Relaxed structures: TaAs

In TaAs, every Ta atom was replaced by Nb, Mo or W. Each began in the structure of TaAs, and the atoms and the lattice relaxed within its symmetry.

MoAs (I41md), relaxed in LDA (VASP):
{"group": "I4_1md", "cell": {"a": 3.311, "c": 11.453}, "sites": [["As", "4a", 0, 0, 0.9175], ["Mo", "4a", 0, 0, 0.4999]]}

WAs (I41md), held on the lattice of TaAs, relaxed in LDA (VASP):
{"group": "I4_1md", "cell": {"a": 3.415, "c": 11.546}, "sites": [["As", "4a", 0, 0, 0.9179], ["W", "4a", 0, 0, 0.4995]]}
